Crystal record: MnZnSn2O6 (R3)

MnZnSn2O6 was derived from MnZnTi2O6 (R3; itself made from MnTiO3 by substitution) by replacing Ti by Sn.

Method
VASP relaxed the cell in PBE, with PBE PAW potentials (O, Mn_pv, Zn, Sn_d), a 520 eV cutoff, Gaussian smearing of 0.1 eV. A copy was also relaxed with the machine-learned potential PET-OMat-S.

Computing times, on virtual CPUs of a shared server
Method | k-points | One run
PBE (VASP) | 7×7×7 | 5 min on 2 CPUs
PET-OMat-S | n/a | under 1 s on 1 CPU
One run is the wall time to compute the 10-atom cell from scratch, at fixed geometry with those k-points, plus any analysis of its bands, orbitals and charges, which differs between methods.

PBE often misses the gap of magnetic compounds like this one. The formation energy's elemental references include antiferromagnetic fcc Mn. The spins were started parallel, and another order may lie lower.

Properties
Method | Formation energy (eV/atom) | Spin moment per atom (μB) | Volume per atom (Å³) | Bulk modulus (GPa)
PBE | −1.512 | 0.50 | 12.20 | n/a
PET-OMat-S | n/a | n/a | 12.27 | 135

It has no band gap in PBE, and the states at the Fermi level are mainly Mn d and O p.

Stability
At 0 K, PET-OMat-S finds no imaginary vibration in a supercell of 80 atoms.

Structure
Trigonal, R3 (No. 146, hexagonal axes), with a = 5.406 Å, c = 14.459 Å
O 9b (0.3596, 0.3206, 0.0864), 9b (0.3072, 0.0078, 0.2481)
Sn 3a (0, 0, 0.8494), 3a (0, 0, 0.1504)
Mn 3a (0, 0, 0.3634)
Zn 3a (0, 0, 0.6335)